RbAlSiO4 (I-4)

This crystal was built from KAlSiO4 (I-4) by replacing K by Rb.

We optimised the atoms and lattice with plane-wave r2SCAN in VASP, keeping the symmetry. We then ran the hybrid HSE06 (Quantum ESPRESSO) on the result. For comparison we relaxed it with PBEsol (VASP) and the machine-learned potential PET-MAD-S 1.6.

Computing times, on virtual CPUs of a shared Intel Xeon server
Method | k-points | One run
r2SCAN (VASP) | 7×7×7 | not given
PBEsol (VASP) | 7×7×7 | not given
SCAN+rVV10 (VASP) | 7×7×7 | not given
revTPSS (VASP) | 7×7×7 | not given
RS-DDH (VASP) | 4×4×4 | not given
HSE06 (Quantum ESPRESSO) | 4×4×4 | 9.7 min on 16 CPUs
HSE06+BSE (VASP) | 7×7×7 | not given
PET-MAD-S 1.6 | n/a | under 1 s on 1 CPU
One run is the wall time to compute the 7-atom cell from scratch, at fixed geometry with those k-points, plus any analysis of its bands, orbitals and charges, which differs between methods. One run of RS-DDH (VASP) leaves out the run for its permittivity. The time of a method with +BSE in its name includes its semilocal bands and screening, but not the run whose gap it borrows.

Band gap (eV): r2SCAN gives 5.14, HSE06 gives 6.14, PBEsol gives 4.58
Formation energy (eV/atom): r2SCAN gives −3.049, PBEsol gives −2.842
Volume per atom (Å³): r2SCAN gives 16.37, PBEsol gives 16.33, PET-MAD-S 1.6 gives 16.20
Mean static permittivity: PBEsol gives 6.3
Harmonic-mean electron mass (m_e): r2SCAN gives 0.501, PBEsol gives 0.482
Long-wavelength refractive index: PBEsol gives 1.55
Highest TO phonon at Γ (cm⁻¹): PBEsol gives 1032, PET-MAD-S 1.6 gives 1027

In r2SCAN the gap is direct; the valence edge is mainly O p; the conduction edge is mainly O s and Rb s. The hybrid RS-DDH in the program VASP disagrees on the band gap, giving 8.38 eV. Excitons were added by the Bethe-Salpeter equation (HSE06+BSE, in VASP), on PBEsol bands moved rigidly to the gap of HSE06. In tests, such excitons' binding energies lay up to 35% above those of published calculations. The ions are held still. In a polar crystal their screening weakens the real binding, at times severalfold if it is well under 1 eV. The equation's k-mesh and limited bands can put its refractive index 5% off, or 10% near the absorption edge. HSE06's gap is often 1 to 3 eV too narrow in a wide-gap crystal, and about 1 eV in a thin film, which puts the excitons too low by as much, and an index up to 15% too high. In HSE06+BSE, the lowest direct exciton's binding energy is 0.98 eV and the mean refractive index at 589 nm is 1.60. The binding energy counts from the smallest direct gap, and that exciton is dark or weak.

At 0 K, PBEsol finds it unstable against strain.

Tetragonal, I-4 (No. 82), with a = 5.450 Å, c = 7.717 Å
O 8g (0.470, 0.241, 0.130)
Al 2b (0, 0, 1/2)
Si 2d (1/2, 0, 1/4)
Rb 2a (0, 0, 0)